Relaxed structures: In3GaAl2P6

Shear strain was applied to In3GaAl2P6 between [11-20] and [0001]. The strain is the decrease of the right angle between them, in hundredths of a radian. Indices refer to the conventional cell of the ordered crystal (P3m1). Only the atoms relaxed in the strained cells.

In3GaAl2P6 (P3m1), relaxed in LDA (CP2K):
{"group": "P3m1", "cell": {"a": 3.978, "c": 19.576}, "sites": [["Al", "1a", 0, 0, 0], ["Al", "1c", "2/3", "1/3", 0.1571], ["Ga", "1b", "1/3", "2/3", 0.8431], ["In", "1a", 0, 0, 0.5006], ["In", "1b", "1/3", "2/3", 0.3244], ["In", "1c", "2/3", "1/3", 0.677], ["P", "1a", 0, 0, 0.1204], ["P", "1a", 0, 0, 0.6289], ["P", "1b", "1/3", "2/3", 0.4527], ["P", "1b", "1/3", "2/3", 0.9634], ["P", "1c", "2/3", "1/3", 0.2764], ["P", "1c", "2/3", "1/3", 0.8061]]}

In3GaAl2P6 (P3m1), +1.12% shear strain between [11-20] and [0001], relaxed in PBEsol (VASP):
12
Lattice="2.0026 0.0112 3.4686 2.0026 0.0112 -3.4686 0.1103 19.7002 0" pbc="T T T"
In 2.026 6.403 -1.156
P 2.055 8.93 -1.156
Ga 2.101 16.619 -1.156
P 2.111 18.987 -1.156
Al 4.003 0.022 0
P 4.016 2.396 0
In 4.056 9.884 0
P 0.08 12.39 0
Al 2.013 3.107 1.156
P 2.028 5.461 1.156
In 2.08 13.346 1.156
P 2.101 15.889 1.156

In3GaAl2P6 (P3m1), +1.12% shear strain between [11-20] and [0001], relaxed in LDA (CP2K):
12
Lattice="1.9893 0.0111 3.4455 1.9893 0.0111 -3.4455 0.1096 19.5714 0" pbc="T T T"
In 2.012 6.361 -1.148
P 2.041 8.87 -1.148
Ga 2.088 16.511 -1.149
P 2.098 18.866 -1.149
Al 3.977 0.023 0
P 3.99 2.379 0
In 4.028 9.819 0
P 0.079 12.309 0
Al 2 3.086 1.149
P 2.014 5.421 1.149
In 2.066 13.26 1.149
P 2.088 15.787 1.148

In3GaAl2P6 (P3m1), +2.25% shear strain between [11-20] and [0001], relaxed in PBEsol (VASP):
12
Lattice="2.0026 0.0225 3.4686 2.0026 0.0225 -3.4686 0.2216 19.7002 0" pbc="T T T"
In 2.049 6.414 -1.156
P 2.107 8.941 -1.156
Ga 2.2 16.63 -1.156
P 2.221 18.998 -1.156
Al 4.001 0.045 0
P 4.028 2.418 0
In 4.105 9.906 0
P 0.161 12.39 0
Al 2.024 3.118 1.156
P 2.054 5.472 1.156
In 2.159 13.357 1.157
P 2.201 15.901 1.156

In3GaAl2P6 (P3m1), +2.25% shear strain between [11-20] and [0001], relaxed in LDA (CP2K):
12
Lattice="1.9893 0.0224 3.4455 1.9893 0.0224 -3.4455 0.2202 19.5714 0" pbc="T T T"
In 2.034 6.372 -1.148
P 2.093 8.882 -1.148
Ga 2.188 16.522 -1.149
P 2.207 18.877 -1.149
Al 3.976 0.045 0
P 4.001 2.401 0
In 4.077 9.842 0
P 0.159 12.309 0
Al 2.011 3.098 1.148
P 2.039 5.432 1.149
In 2.143 13.271 1.149
P 2.188 15.798 1.148

In3GaAl2P6 (P3m1), +3.38% shear strain between [11-20] and [0001], relaxed in PBEsol (VASP):
12
Lattice="2.0026 0.0338 3.4686 2.0026 0.0338 -3.4686 0.3329 19.7002 0" pbc="T T T"
In 2.073 6.426 -1.156
P 2.159 8.952 -1.156
Ga 2.3 16.642 -1.156
P 2.331 19.01 -1.157
Al 4 0.068 0
P 4.039 2.441 0
In 4.155 9.929 0
P 0.241 12.39 0
Al 2.035 3.13 1.156
P 2.08 5.483 1.156
In 2.236 13.369 1.157
P 2.301 15.912 1.156

In3GaAl2P6 (P3m1), +3.38% shear strain between [11-20] and [0001], relaxed in LDA (CP2K):
12
Lattice="1.9893 0.0336 3.4455 1.9893 0.0336 -3.4455 0.3307 19.5714 0" pbc="T T T"
In 2.057 6.383 -1.148
P 2.144 8.893 -1.148
Ga 2.287 16.533 -1.149
P 2.317 18.888 -1.149
Al 3.975 0.068 0
P 4.012 2.424 0
In 4.126 9.864 0
P 0.239 12.309 0.001
Al 2.021 3.109 1.148
P 2.064 5.443 1.149
In 2.221 13.283 1.149
P 2.288 15.809 1.148
